Relaxed structures: YZrZn

One point defect at a time was put into YZrZn: Zn vacancy; Zr interstitial; Ar interstitial. The perfect cell has 36 atoms. Its lattice was held, and the atoms relaxed.

YZrZn (Cmcm), relaxed in r2SCAN:
{"group": "Cmcm", "cell": {"a": 3.396, "b": 16.016, "c": 5.008}, "sites": [["Y", "4c", 0, 0.0843, 0.25], ["Zn", "4c", 0, 0.4286, 0.25], ["Zr", "4c", 0, 0.2236, 0.75]]}

YZrZn (Cmcm), relaxed in PBEsol:
{"group": "Cmcm", "cell": {"a": 3.338, "b": 15.831, "c": 4.956}, "sites": [["Y", "4c", 0, 0.0853, 0.25], ["Zn", "4c", 0, 0.4292, 0.25], ["Zr", "4c", 0, 0.2245, 0.75]]}

A neutral Zn vacancy in YZrZn (Cmcm), 36-atom cell, relaxed in r2SCAN:
{"group": "Imm2", "cell": {"a": 10.016, "b": 10.187, "c": 16.016}, "sites": [["Y", "2a", 0, 0, 0.9668], ["Y", "2b", 0, 0.5, 0.4609], ["Y", "4c", 0.2447, 0, 0.7862], ["Y", "4d", 0, 0.1685, 0.4571], ["Y", "4d", 0, 0.3313, 0.955], ["Y", "8e", 0.2444, 0.1652, 0.2927], ["Zn", "2b", 0, 0.5, 0.7947], ["Zn", "4c", 0.2491, 0.5, 0.9556], ["Zn", "4d", 0, 0.1614, 0.8047], ["Zn", "4d", 0, 0.3444, 0.3006], ["Zn", "8e", 0.2494, 0.1601, 0.9448], ["Zr", "2a", 0, 0, 0.644], ["Zr", "2b", 0, 0.5, 0.1457], ["Zr", "4c", 0.2448, 0.5, 0.6028], ["Zr", "4d", 0, 0.1599, 0.1545], ["Zr", "4d", 0, 0.3213, 0.653], ["Zr", "8e", 0.247, 0.3243, 0.0986]]}

A neutral Zn vacancy in YZrZn (Cmcm), 36-atom cell, relaxed in PBEsol:
{"group": "Imm2", "cell": {"a": 9.912, "b": 10.013, "c": 15.831}, "sites": [["Y", "2a", 0, 0, 0.9656], ["Y", "2b", 0, 0.5, 0.4628], ["Y", "4c", 0.2439, 0, 0.7855], ["Y", "4d", 0, 0.167, 0.4564], ["Y", "4d", 0, 0.3311, 0.9571], ["Y", "8e", 0.2432, 0.1645, 0.2921], ["Zn", "2b", 0, 0.5, 0.7983], ["Zn", "4c", 0.2482, 0.5, 0.9542], ["Zn", "4d", 0, 0.1649, 0.8041], ["Zn", "4d", 0, 0.3457, 0.3017], ["Zn", "8e", 0.2499, 0.3393, 0.4444], ["Zr", "2a", 0, 0, 0.6435], ["Zr", "2b", 0, 0.5, 0.1453], ["Zr", "4c", 0.2468, 0.5, 0.6032], ["Zr", "4d", 0, 0.1609, 0.1537], ["Zr", "4d", 0, 0.3249, 0.6519], ["Zr", "8e", 0.2481, 0.3241, 0.0997]]}

A neutral Zr interstitial in YZrZn (Cmcm), 36-atom cell, relaxed in r2SCAN:
37
Lattice="0 0 10.0159 10.1872 0 0 -5.0936 8.0081 5.0079" pbc="T T T"
Zn 8.6 1.12 1.252
Zn 1.479 1.169 1.252
Zn 4.963 1.394 1.252
Zr 4.981 4.285 3.592
Y -0.015 1.278 3.713
Y 6.714 1.202 3.761
Y 3.318 1.283 3.842
Zr -1.97 4.236 3.835
Zr 1.677 4.385 3.845
Zn 1.758 0.464 6.26
Zn 5.057 0.999 6.26
Zr 8.647 1.815 6.26
Zn 1.143 2.631 6.26
Zr 3.56 3.629 6.26
Zr 6.462 3.572 6.26
Zr -0.435 4.654 6.26
Y 5.067 6.492 6.26
Y 1.691 6.854 6.26
Y -1.89 6.957 6.26
Y 3.318 1.283 8.678
Zr -1.97 4.236 8.685
Zr 1.677 4.385 8.675
Zn -0.149 6.581 8.676
Y 6.714 1.202 8.759
Y -0.015 1.278 8.807
Zn 3.401 6.783 8.759
Zr 4.981 4.285 8.928
Zn -3.479 6.73 8.865
Zr 6.925 3.415 11.268
Zr 3.068 3.5 11.268
Zr -0.021 3.642 11.268
Y -1.656 6.322 11.268
Y 4.945 6.539 11.268
Y 1.664 6.587 11.268
Zn -3.479 6.73 13.671
Zn 3.401 6.783 13.777
Zn -0.149 6.581 13.86

A neutral Zr interstitial in YZrZn (Cmcm), 36-atom cell, relaxed in PBEsol:
37
Lattice="0 0 9.9118 10.0134 0 0 -5.0067 7.9157 4.9559" pbc="T T T"
Zn 8.419 1.123 1.239
Zn 1.507 1.176 1.239
Zn 4.876 1.298 1.239
Zr 4.906 4.274 3.585
Y 6.584 1.2 3.722
Y -0.013 1.254 3.684
Y 3.267 1.324 3.763
Zr -1.921 4.166 3.782
Zr 1.607 4.317 3.794
Zn 1.883 0.446 6.195
Zn 4.88 0.937 6.195
Zr 8.463 1.764 6.195
Zn 1.105 2.553 6.195
Zr 6.33 3.528 6.195
Zr 3.481 3.63 6.195
Zr -0.461 4.543 6.195
Y 4.992 6.463 6.195
Y 1.656 6.739 6.195
Y -1.86 6.831 6.195
Y 3.267 1.324 8.627
Zr -1.921 4.166 8.608
Zr 1.607 4.317 8.596
Zn -0.168 6.552 8.593
Y 6.584 1.2 8.667
Y -0.013 1.254 8.705
Zn 3.317 6.701 8.671
Zr 4.906 4.274 8.805
Zn -3.357 6.678 8.781
Zr 6.741 3.378 11.151
Zr 3.081 3.516 11.151
Zr 0.002 3.573 11.151
Y -1.61 6.167 11.151
Y 1.63 6.512 11.151
Y 4.891 6.501 11.151
Zn -3.357 6.678 13.52
Zn 3.317 6.701 13.631
Zn -0.168 6.552 13.709

A neutral Ar interstitial in YZrZn (Cmcm), 36-atom cell, relaxed in r2SCAN:
37
Lattice="0 0 10.0159 10.1872 0 0 -5.0936 8.0081 5.0079" pbc="T T T"
Zn 8.489 1.324 1.164
Zn 1.864 1.019 1.285
Zn 4.928 1.019 1.285
Zr -1.698 4.408 3.603
Y 0.017 1.301 3.665
Y 6.774 1.301 3.665
Zr 1.825 4.47 3.736
Zr 4.967 4.47 3.736
Y 3.396 1.478 3.8
Zn 8.489 0.759 5.948
Zr 0.133 3.623 6.044
Zr 6.659 3.623 6.044
Zn 1.608 1.195 6.229
Zn 5.183 1.195 6.229
Zr 3.396 3.623 6.273
Y 1.731 6.699 6.305
Y 5.061 6.699 6.305
Y -1.698 6.505 6.368
Ar -1.698 2.769 7.639
Zr 1.647 4.44 8.735
Zr 5.144 4.44 8.735
Y 0.149 1.208 8.832
Y 6.643 1.208 8.832
Y 3.396 1.375 8.772
Zn -3.342 6.947 8.819
Zn -0.053 6.947 8.819
Zn 3.396 6.794 8.883
Zr -1.698 4.603 9.249
Zr 3.396 3.603 11.21
Zr 0.227 3.518 11.291
Zr 6.564 3.518 11.291
Y 1.601 6.557 11.306
Y 5.19 6.557 11.306
Y -1.698 6.916 11.401
Zn 3.396 6.942 13.764
Zn -3.331 6.759 13.917
Zn -0.065 6.759 13.917

A neutral Ar interstitial in YZrZn (Cmcm), 36-atom cell, relaxed in PBEsol:
37
Lattice="0 0 9.9118 10.0134 0 0 -5.0067 7.9157 4.9559" pbc="T T T"
Zn 8.344 1.289 1.149
Zn 1.841 1.003 1.256
Zn 4.835 1.003 1.256
Y 0.016 1.315 3.617
Y 6.66 1.315 3.617
Zr -1.669 4.329 3.567
Zr 1.778 4.403 3.685
Zr 4.898 4.403 3.685
Y 3.338 1.452 3.756
Zn 8.344 0.767 5.885
Zr 0.149 3.594 6
Zr 6.527 3.594 6
Zn 1.581 1.168 6.153
Zn 5.095 1.168 6.153
Zr 3.338 3.6 6.184
Y -1.669 6.406 6.326
Y 1.696 6.613 6.252
Y 4.98 6.613 6.252
Ar -1.669 2.746 7.561
Zr 1.629 4.379 8.639
Zr 5.047 4.379 8.639
Y 0.135 1.193 8.727
Y 6.54 1.193 8.727
Y 3.338 1.386 8.661
Zn -3.302 6.875 8.744
Zn -0.035 6.875 8.744
Zn 3.338 6.734 8.796
Zr -1.669 4.553 9.148
Zr 3.338 3.575 11.094
Zr 0.22 3.485 11.158
Zr 6.455 3.485 11.158
Y 1.58 6.476 11.2
Y 5.095 6.476 11.2
Y -1.669 6.816 11.298
Zn 3.338 6.839 13.647
Zn -3.258 6.687 13.788
Zn -0.08 6.687 13.788
